Relaxed structures: CsAlO2

In CsAlO2, every Cs atom was replaced by K, Rb or Tl. Each began in the structure of CsAlO2, and the atoms and the lattice relaxed within its symmetry.

TlAlO2 (Fd-3m), held on the lattice of CsAlO2, relaxed in PBEsol (VASP):
{"group": "Fd-3m", "origin": 2, "cell": {"a": 8.12}, "sites": [["Al", "8a", 0.125, 0.125, 0.125], ["O", "16c", 0, 0, 0], ["Tl", "8b", 0.125, 0.125, 0.625]]}
